Relaxed structures: Pt2Ge

The amount of Mg in Pt2Ge was varied, by putting it in place of one Ge atom (site 1 of 2) in cells of 27 and 18 atoms. In each cell the atoms and the lattice relaxed.

Pt2Ge (P-62m), relaxed in TM (VASP):
{"group": "P-62m", "cell": {"a": 6.78, "c": 3.417}, "sites": [["Ge", "1a", 0, 0, 0], ["Ge", "2d", "1/3", "2/3", 0.5], ["Pt", "3f", 0, 0.6198, 0], ["Pt", "3g", 0, 0.282, 0.5]]}

Mg substituting for Ge (site 1 of 2) in Pt2Ge (P-62m), 11.1% Mg, relaxed in PBEsol (our DFT code):
{"group": "R3m", "cell": {"a": 11.816, "c": 10.243}, "sites": [["Ge", "3a", 0, 0, 0.3349], ["Ge", "3a", 0, 0, 0.6937], ["Ge", "18c", 0.0071, 0.348, 0.823], ["Mg", "3a", 0, 0, 0.9657], ["Pt", "9b", 0.0688, 0.5344, 0.6543], ["Pt", "9b", 0.0892, 0.5446, 0.9983], ["Pt", "9b", 0.0954, 0.5477, 0.3566], ["Pt", "9b", 0.1746, 0.0873, 0.151], ["Pt", "9b", 0.1838, 0.0919, 0.5125], ["Pt", "9b", 0.2209, 0.4417, 0.5165]]}

Mg substituting for Ge (site 1 of 2) in Pt2Ge (P-62m), 11.1% Mg, relaxed in r2SCAN (VASP):
{"group": "R3m", "cell": {"a": 11.726, "c": 10.61}, "sites": [["Ge", "3a", 0, 0, 0.3366], ["Ge", "3a", 0, 0, 0.6991], ["Ge", "18c", 0.0057, 0.3469, 0.8171], ["Mg", "3a", 0, 0, 0.9751], ["Pt", "9b", 0.0714, 0.5357, 0.6573], ["Pt", "9b", 0.0874, 0.5437, 0.9988], ["Pt", "9b", 0.0918, 0.5459, 0.3541], ["Pt", "9b", 0.1758, 0.0879, 0.1575], ["Pt", "9b", 0.1818, 0.0909, 0.5134], ["Pt", "9b", 0.22, 0.11, 0.8478]]}

Mg substituting for Ge (site 1 of 2) in Pt2Ge (P-62m), 11.1% Mg, relaxed in HSE06 (our DFT code):
{"group": "R3m", "cell": {"a": 11.688, "c": 10.53}, "sites": [["Ge", "3a", 0, 0, 0.332], ["Ge", "3a", 0, 0, 0.694], ["Ge", "18c", 0.0043, 0.3442, 0.8262], ["Mg", "3a", 0, 0, 0.9789], ["Pt", "9b", 0.0711, 0.5355, 0.6605], ["Pt", "9b", 0.0848, 0.5424, 0.9969], ["Pt", "9b", 0.0877, 0.5438, 0.3479], ["Pt", "9b", 0.1787, 0.0893, 0.158], ["Pt", "9b", 0.18, 0.09, 0.5081], ["Pt", "9b", 0.2122, 0.1061, 0.8413]]}

Mg substituting for Ge (site 1 of 2) in Pt2Ge (P-62m), 16.7% Mg, relaxed in PBEsol (our DFT code) (doubtful):
{"group": "P31m", "cell": {"a": 6.733, "c": 7.013}, "sites": [["Ge", "1a", 0, 0, 0.5], ["Ge", "2b", "1/3", "2/3", 0.2439], ["Ge", "2b", "1/3", "2/3", 0.7564], ["Mg", "1a", 0, 0, 0.9999], ["Pt", "3c", 0, 0.2825, 0.2549], ["Pt", "3c", 0, 0.2826, 0.745], ["Pt", "3c", 0, 0.6138, 0], ["Pt", "3c", 0, 0.6215, 0.5]]}

Mg substituting for Ge (site 1 of 2) in Pt2Ge (P-62m), 16.7% Mg, relaxed in HISS+SOC (our DFT code):
{"group": "P31m", "cell": {"a": 6.624, "c": 7.202}, "sites": [["Ge", "1a", 0, 0, 0.5001], ["Ge", "2b", "1/3", "2/3", 0.2437], ["Ge", "2b", "1/3", "2/3", 0.7553], ["Mg", "1a", 0, 0, 0.0002], ["Pt", "3c", 0, 0.2767, 0.7454], ["Pt", "3c", 0, 0.2767, 0.2549], ["Pt", "3c", 0, 0.6068, 0.0001], ["Pt", "3c", 0, 0.6175, 0.5001]]}
